Relaxed structures: Ba2N

In Ba2N, every Ba atom was replaced by Ca, Sr or Mo. Each began in the structure of Ba2N, and the atoms and the lattice relaxed within its symmetry.

Ba2N (R-3m), relaxed in PBE+D3(BJ) (VASP):
{"group": "R-3m", "cell": {"a": 3.964, "c": 22.238}, "sites": [["Ba", "6c", 0, 0, 0.2662], ["N", "3a", 0, 0, 0]]}

Ba2N (R-3m), relaxed in rev-vdW-DF2 (CP2K):
{"group": "R-3m", "cell": {"a": 4.041, "c": 22.654}, "sites": [["Ba", "6c", 0, 0, 0.2662], ["N", "3a", 0, 0, 0]]}

Ca2N (R-3m), relaxed in r2SCAN+D3(BJ) (VASP):
{"group": "R-3m", "cell": {"a": 3.583, "c": 19.072}, "sites": [["Ca", "6c", 0, 0, 0.2678], ["N", "3a", 0, 0, 0]]}

Ca2N (R-3m), relaxed in rev-vdW-DF2 (CP2K):
{"group": "R-3m", "cell": {"a": 3.604, "c": 19.082}, "sites": [["Ca", "6c", 0, 0, 0.2674], ["N", "3a", 0, 0, 0]]}

Sr2N (R-3m), relaxed in r2SCAN+D3(BJ) (VASP):
{"group": "R-3m", "cell": {"a": 3.821, "c": 20.803}, "sites": [["N", "3a", 0, 0, 0], ["Sr", "6c", 0, 0, 0.2676]]}

Sr2N (R-3m), relaxed in rev-vdW-DF2 (CP2K):
{"group": "R-3m", "cell": {"a": 3.846, "c": 20.776}, "sites": [["N", "3a", 0, 0, 0], ["Sr", "6c", 0, 0, 0.2668]]}

Mo2N (R-3m), relaxed in r2SCAN+D3(BJ) (VASP):
{"group": "R-3m", "cell": {"a": 2.874, "c": 14.938}, "sites": [["Mo", "6c", 0, 0, 0.2427], ["N", "3a", 0, 0, 0]]}

Mo2N (R-3m), relaxed in PBE+D3(BJ) (VASP):
{"group": "R-3m", "cell": {"a": 2.876, "c": 14.832}, "sites": [["Mo", "6c", 0, 0, 0.2429], ["N", "3a", 0, 0, 0]]}

Mo2N (R-3m), relaxed in rev-vdW-DF2 (CP2K):
{"group": "R-3m", "cell": {"a": 2.896, "c": 15.006}, "sites": [["Mo", "6c", 0, 0, 0.2426], ["N", "3a", 0, 0, 0]]}

Sr2N (R-3m), held on the lattice of Ba2N, relaxed in r2SCAN+D3(BJ) (VASP):
{"group": "R-3m", "cell": {"a": 3.986, "c": 22.673}, "sites": [["N", "3a", 0, 0, 0], ["Sr", "6c", 0, 0, 0.2734]]}

Sr2N (R-3m), held on the lattice of Ba2N, relaxed in PBE+D3(BJ) (VASP):
{"group": "R-3m", "cell": {"a": 3.964, "c": 22.237}, "sites": [["N", "3a", 0, 0, 0], ["Sr", "6c", 0, 0, 0.2717]]}

Sr2N (R-3m), held on the lattice of Ba2N, relaxed in rev-vdW-DF2 (CP2K):
{"group": "R-3m", "cell": {"a": 4.041, "c": 22.654}, "sites": [["N", "3a", 0, 0, 0], ["Sr", "6c", 0, 0, 0.2729]]}
